MgScLuO4 (I4mm)

This crystal was built from MgLaLuO4 (I4mm; itself made from MgLa2O4 by substitution) by replacing La by Sc.

Structure relaxed by PBEsol in the program VASP. Also run on that structure: MS2 (GPAW). Relaxed separately: the machine-learned potential SevenNet-0 and PBE (GPAW).

Computing times, on virtual CPUs of a shared server
Method | k-points | One run
PBEsol (VASP) | 7×7×7 | not given
MS2 (GPAW) | 7×7×7 | 6.9 min on 6 CPUs
SevenNet-0 | n/a | under 1 s on 1 CPU
One run is the wall time to compute the 7-atom cell from scratch, at fixed geometry with those k-points, plus any analysis of its bands, orbitals and charges, which differs between methods.

A machine-learned potential finds that this structure, once disturbed, distorts and gains at least 301 meV per atom. PBEsol (VASP): With the Lu_3 pseudopotential, Lu's bonds to O and F come out up to about 1% shorter than in all-electron runs with the same functional, and volumes up to 4% smaller.

{"space_group": "I4mm (No. 107)", "abc_angstrom": [3.718, 3.718, 11.144], "angles": [90, 90, 90], "sites": [["O", "4b", 0, 0.5, 0.0031], ["O", "2a", 0, 0, 0.1895], ["O", "2a", 0, 0, 0.8162], ["Mg", "2a", 0, 0, 0.9948], ["Sc", "2a", 0, 0, 0.3611], ["Lu", "2a", 0, 0, 0.6321]]}

Lu has 5 O at 2.05 to 2.35 Å; Mg has 6 O at 1.86 to 2.17 Å.

Band gap (eV): PBEsol gives 2.66, MS2 gives 2.97, PBE gives 2.65
Formation energy (eV/atom): PBEsol gives −3.077, SevenNet-0 gives −2.970, PBE gives −2.877
Volume per atom (Å³): PBEsol gives 11.00, SevenNet-0 gives 11.43, PBE gives 11.55
Harmonic-mean electron mass (m_e): PBEsol gives 0.744, PBE gives 0.810
Harmonic-mean hole mass (m_e): PBEsol gives 1.18, PBE gives 1.22
Mean electronic permittivity: PBEsol gives 4.94
Highest TO phonon at Γ (cm⁻¹): PBEsol gives 901, SevenNet-0 gives 862

In PBEsol the gap is indirect; the valence edge is mainly O p; the conduction edge is mainly Sc d and Lu d.

At 0 K, PBEsol finds it unstable, with imaginary vibration at the zone centre (down to 211i cm⁻¹).